Relaxed structures: ZrMoN2

Biaxial strain was applied to ZrMoN2 in the (001) plane. Positive strain is tensile. Indices refer to the conventional cell of the ordered crystal (C2/m). On the hexagonal axes of the simpler crystal in which Zr and Mo aren't told apart, (001) is of the type {0001}. The atoms and the rest of the lattice relaxed, so that the only stress is the imposed one.

ZrMoN2 (C2/m), -1.6% biaxial strain in the (001) plane, relaxed in PBEsol (VASP):
{"group": "C2/m", "cell": {"a": 14.987, "b": 2.975, "c": 5.794, "beta": 90.02}, "sites": [["Mo", "2d", 0, 0.5, 0.5], ["Mo", "4i", 0.1747, 0, 0.0001], ["N", "4i", 0.0523, 0, 0.2468], ["N", "4i", 0.1152, 0.5, 0.7611], ["N", "4i", 0.2206, 0.5, 0.2457], ["Zr", "2b", 0, 0.5, 0], ["Zr", "4i", 0.1588, 0, 0.5007]]}

ZrMoN2 (C2/m), -0.8% biaxial strain in the (001) plane, relaxed in PBEsol (VASP):
{"group": "C2/m", "cell": {"a": 15.109, "b": 2.999, "c": 5.766, "beta": 90.12}, "sites": [["Mo", "2d", 0, 0.5, 0.5], ["Mo", "4i", 0.1755, 0, 0.9993], ["N", "4i", 0.0524, 0, 0.7545], ["N", "4i", 0.1154, 0.5, 0.2378], ["N", "4i", 0.2206, 0.5, 0.7529], ["Zr", "2b", 0, 0.5, 0], ["Zr", "4i", 0.1579, 0, 0.4986]]}

ZrMoN2 (C2/m), +0.8% biaxial strain in the (001) plane, relaxed in PBEsol (VASP):
{"group": "C2/m", "cell": {"a": 15.353, "b": 3.047, "c": 5.704, "beta": 90.43}, "sites": [["Mo", "2d", 0, 0.5, 0.5], ["Mo", "4i", 0.1774, 0, 0.9981], ["N", "4i", 0.0527, 0, 0.7576], ["N", "4i", 0.1158, 0.5, 0.2354], ["N", "4i", 0.2205, 0.5, 0.7502], ["Zr", "2b", 0, 0.5, 0], ["Zr", "4i", 0.1559, 0, 0.497]]}

ZrMoN2 (C2/m), +1.6% biaxial strain in the (001) plane, relaxed in PBEsol (VASP):
{"group": "C2/m", "cell": {"a": 15.475, "b": 3.071, "c": 5.673, "beta": 90.54}, "sites": [["Mo", "2d", 0, 0.5, 0.5], ["Mo", "4i", 0.1781, 0, 0.9978], ["N", "4i", 0.0529, 0, 0.7588], ["N", "4i", 0.116, 0.5, 0.2346], ["N", "4i", 0.2205, 0.5, 0.7493], ["Zr", "2b", 0, 0.5, 0], ["Zr", "4i", 0.1551, 0, 0.4965]]}

ZrMoN2 (C2/m), +1.6% biaxial strain in the (001) plane, other dimensions held, relaxed in PBEsol (VASP):
{"group": "C2/m", "cell": {"a": 15.475, "b": 3.071, "c": 5.735, "beta": 90.29}, "sites": [["Mo", "2d", 0, 0.5, 0.5], ["Mo", "4i", 0.1781, 0, 0.9986], ["N", "4i", 0.0525, 0, 0.7582], ["N", "4i", 0.1158, 0.5, 0.2355], ["N", "4i", 0.2205, 0.5, 0.7509], ["Zr", "2b", 0, 0.5, 0], ["Zr", "4i", 0.1553, 0, 0.4971]]}
